Crystal record: Rb2TeBr4I2 (C2/m)

This crystal was built from K2TeBr4I2 (C2/m) by replacing K by Rb.

How was it computed?
Our DFT code relaxed the cell in r2SCAN, with our DFT code's soft PAW datasets, plane waves to 500 eV, Gaussian smearing of 0.02 eV. That geometry also served for the hybrid HSE06 (our DFT code). A copy was also relaxed with PBEsol (our DFT code).

Computing times, on virtual CPUs of a shared AMD EPYC server
Method | k-points | One run
r2SCAN (our DFT code) | 4×4×4 | 82 s on 1 CPU
PBEsol (our DFT code) | 4×4×4 | 48 s on 1 CPU
SCAN (VASP) | 4×4×4 | not given
v2-sregTM (VASP) | 4×4×4 | not given
HSE06 (our DFT code) | 2×2×2 | 57 s on 1 CPU
HSEsol (VASP) | 2×2×2 | not given
One run is the wall time to compute the 9-atom cell from scratch, at fixed geometry with those k-points, plus any analysis of its bands, orbitals and charges, which differs between methods.

Spin-orbit coupling is left out of the properties listed below, though the crystal holds I and Te. The formation energy's elemental references include the Br2 molecule and the I2 molecule.

What does the calculation predict?
Property | Method and value
Band gap (eV) | r2SCAN gives 1.88, HSE06 gives 2.24, PBEsol gives 1.56
Formation energy (eV/atom) | r2SCAN gives −1.220, PBEsol gives −1.125
Volume per atom (Å³) | r2SCAN gives 39.32, PBEsol gives 37.33
Mean static permittivity | r2SCAN gives 8.1, PBEsol gives 9.0
Harmonic-mean electron mass (m_e) | r2SCAN gives 0.473, PBEsol gives 0.402
Harmonic-mean hole mass (m_e) | r2SCAN gives 1.16, PBEsol gives 1.01

In r2SCAN the gap is indirect; the valence edge is mainly I p and Br p; the conduction edge is mainly Te p and I p. The machine-learned potential PET-OMAD-S+D3(BJ) disagrees on the volume per atom, giving 34.24 Å³.

What is known of its stability?
At 0 K, r2SCAN finds no imaginary vibration at the zone centre, though PBEsol finds almost no stiffness against one strain.

Where are the atoms?
The crystal is monoclinic, C2/m (No. 12), with a = 13.778 Å, b = 7.829 Å, c = 7.987 Å, β = 124.8°. Its sites are Rb 4i (0.7503, 0, 0.221); Br 8j (0.4697, 0.255, 0.209); Te 2a (0, 0, 0); I 4i (0.2572, 0, 0.315). Te has 4 Br at 2.73 and 2 I at 2.95 Å.